Relaxed structures: TaMo4

Superlattices of TaMo4 and NbMo4 were built with (001) interfaces. Each has n planes of Ta and then n of Nb, and n was varied. Each stands free: its atoms and lattice relaxed, so the two kinds of layer share one in-plane lattice. The two pure crystals are given unstrained, in the same structure.

TaMo4 (I4/m), relaxed in r2SCAN (VASP):
{"group": "I4/m", "cell": {"a": 7.114, "c": 3.181}, "sites": [["Mo", "8h", 0.1011, 0.6966, 0.5], ["Ta", "2a", 0, 0, 0]]}

TaMo4 (I4/m), relaxed in PBEsol (VASP):
{"group": "I4/m", "cell": {"a": 7.061, "c": 3.159}, "sites": [["Mo", "8h", 0.1008, 0.6968, 0.5], ["Ta", "2a", 0, 0, 0]]}

TaMo4 (I4/m), relaxed in SG4 (VASP):
{"group": "I4/m", "cell": {"a": 7.065, "c": 3.16}, "sites": [["Mo", "8h", 0.1009, 0.6967, 0.5], ["Ta", "2a", 0, 0, 0]]}

TaNbMo8 (P4/m), 1 + 1 superlattice, relaxed in PBEsol (VASP):
{"group": "P4/m", "cell": {"a": 7.063, "c": 3.154}, "sites": [["Mo", "4j", 0.1968, 0.6, 0], ["Mo", "4k", 0.1005, 0.3026, 0.5], ["Nb", "1a", 0, 0, 0], ["Ta", "1d", 0.5, 0.5, 0.5]]}

TaNbMo8 (P4/m), 1 + 1 superlattice, relaxed in SG4 (VASP):
{"group": "P4/m", "cell": {"a": 7.067, "c": 3.154}, "sites": [["Mo", "4j", 0.1966, 0.6002, 0], ["Mo", "4k", 0.1006, 0.3026, 0.5], ["Nb", "1a", 0, 0, 0], ["Ta", "1d", 0.5, 0.5, 0.5]]}

TaNbMo8 (P4/n), 2 + 2 superlattice, relaxed in PBEsol (VASP):
{"group": "P4/n", "origin": 2, "cell": {"a": 7.062, "c": 6.308}, "sites": [["Mo", "8g", 0.0528, 0.65, 0.3752], ["Mo", "8g", 0.053, 0.6494, 0.8748], ["Nb", "2c", 0.25, 0.25, 0.375], ["Ta", "2c", 0.25, 0.25, 0.875]]}

TaNbMo8 (P4/n), 2 + 2 superlattice, relaxed in SG4 (VASP):
{"group": "P4/n", "origin": 2, "cell": {"a": 7.067, "c": 6.308}, "sites": [["Mo", "8g", 0.0529, 0.6499, 0.3753], ["Mo", "8g", 0.0531, 0.6493, 0.8748], ["Nb", "2c", 0.25, 0.25, 0.375], ["Ta", "2c", 0.25, 0.25, 0.875]]}

NbMo4 (I4/m), relaxed in PBEsol (VASP):
{"group": "I4/m", "cell": {"a": 7.058, "c": 3.157}, "sites": [["Mo", "8h", 0.1, 0.6972, 0.5], ["Nb", "2a", 0, 0, 0]]}

NbMo4 (I4/m), relaxed in SG4 (VASP):
{"group": "I4/m", "cell": {"a": 7.06, "c": 3.158}, "sites": [["Mo", "8h", 0.1, 0.6972, 0.5], ["Nb", "2a", 0, 0, 0]]}
